SrTaP2I (Ima2)

SrTaP2I was built from PbTaP2Cl (Ima2; itself made from SrTaNO2 by substitution) by replacing Pb by Sr, then replacing Cl by I.

PBEsol: plane-wave DFT (VASP), gave the structure
PET-OMAD-S: machine-learned potential, relaxed for itself

Computing times, on virtual CPUs of a shared server
Method | k-points | One run
PBEsol (VASP) | 6×6×6 | 3.6 min on 2 CPUs
LAK (VASP) | 6×6×6 | 4.3 min on 4 CPUs
PET-OMAD-S | n/a | under 1 s on 1 CPU
One run is the wall time to compute the 10-atom cell from scratch, at fixed geometry with those k-points, plus any analysis of its bands, orbitals and charges, which differs between methods.

A machine-learned potential finds that this structure, once disturbed, distorts and gains at least 29 meV per atom. The density of states is a broadened average over interpolated bands, and can be 20% or more from the value at the Fermi level itself. The formation energy's elemental references include the I2 molecule and orthorhombic P.

Orthorhombic, Ima2 (No. 46), with a = 9.445 Å, b = 7.348 Å, c = 7.542 Å
P 4a (0, 0, 0.277), 4b (1/4, 0.735, 0.046)
I 4b (1/4, 0.309, 0.448)
Ta 4b (3/4, 0.062, 0.289)
Sr 4a (0, 0, 0.690)

At 0 K, PET-OMAD-S finds it unstable, with imaginary vibration at the zone centre (down to 59i cm⁻¹).

Method | Formation energy (eV/atom) | Volume per atom (Å³) | Density of states at E_F (states/eV per atom)
PBEsol | −0.752 | 26.17 | 0.28
PET-OMAD-S | −0.723 | 26.00 | n/a

It has no band gap in PBEsol, and the states at the Fermi level are mainly Ta d and P p.